Cubic CaYIr4 from first principles

The starting structure is a calculated one from the Alexandria database (agm003202369).

Our DFT code relaxed the cell in r2SCAN, with our DFT code's soft PAW datasets, plane waves to 500 eV, Gaussian smearing of 0.1 eV. A copy was also relaxed with the hybrid HSE06 (our DFT code).

Computing times, on virtual CPUs of a shared AMD EPYC server
Method | k-points | One run
r2SCAN (our DFT code) | 8×8×8 | 29 s on 1 CPU
r2SCAN+SOC (VASP) | 8×8×8 | not given
mBEEF (VASP) | 8×8×8 | not given
HSE06 (our DFT code) | 7×7×7 | 60 s on 4 CPUs
N12-SX (VASP) | 6×6×6 | not given
One run is the wall time to compute the 6-atom cell from scratch, at fixed geometry with those k-points, plus any analysis of its bands, orbitals and charges, which differs between methods. N12-SX (VASP) takes its exact exchange from every second k-point along each axis.

The plasma energy is the unscreened one, from the bands' slopes on the Fermi surface, which was sampled on a fine grid of its own, and not on the k-mesh. It is not the plasmon's energy, which is shifted by transitions between bands. Among metals that have been measured, Drude fits to optical data mostly come within 10% of such values for simple and noble metals. They are up to about 40% lower for transition metals and their compounds, and lower still for strongly correlated ones. Spin-orbit coupling can matter with Ir: in tests on metals with 5d elements, it lowered the plasma energy by 5% typically and 17% at most. The product ρλ of resistivity and mean free path follows from the Fermi surface alone, which was sampled on a fine grid of its own, and not on the k-mesh. It assumes one mean free path λ for all electrons, and gives neither ρ nor λ by itself. The smaller it is, the less resistivity a thin film's or wire's surfaces add. As a guide to real films it is rough: among metals that have been measured, fits to resistivity against thickness match it for some, and are larger for most, at times tenfold. Spin-orbit coupling can matter with Ir: in tests on W and Pt, it raised ρλ by 10 to 25%. HSE06 tends to make a metal's bands too wide and its moments too large, so a GGA is often nearer to measurement.

data_CaYIr4
_symmetry_space_group_name_H-M 'F-43m'
_symmetry_Int_Tables_number 216
_cell_length_a 7.532
_cell_length_b 7.532
_cell_length_c 7.532
_cell_angle_alpha 90
_cell_angle_beta 90
_cell_angle_gamma 90
loop_
_atom_site_label
_atom_site_fract_x
_atom_site_fract_y
_atom_site_fract_z
Ca1 0 0 0
Y1 0.25 0.25 0.25
Ir1 0.1251 0.1251 0.6251

At 0 K, r2SCAN finds no imaginary vibration in a supercell of 48 atoms.

Property | Method and value
Formation energy (eV/atom) | r2SCAN gives −0.715, HSE06 gives −0.676
Volume per atom (Å³) | r2SCAN gives 17.81, HSE06 gives 17.66
Drude plasma energy (mean over directions), in eV | r2SCAN gives 3.49
Resistivity times mean free path, ρλ (mean over directions), in 10⁻¹⁶ Ω m² | r2SCAN gives 13.4

It has no band gap in r2SCAN, and the states at the Fermi level are mainly Ir d. It has none in HSE06 or N12-SX either.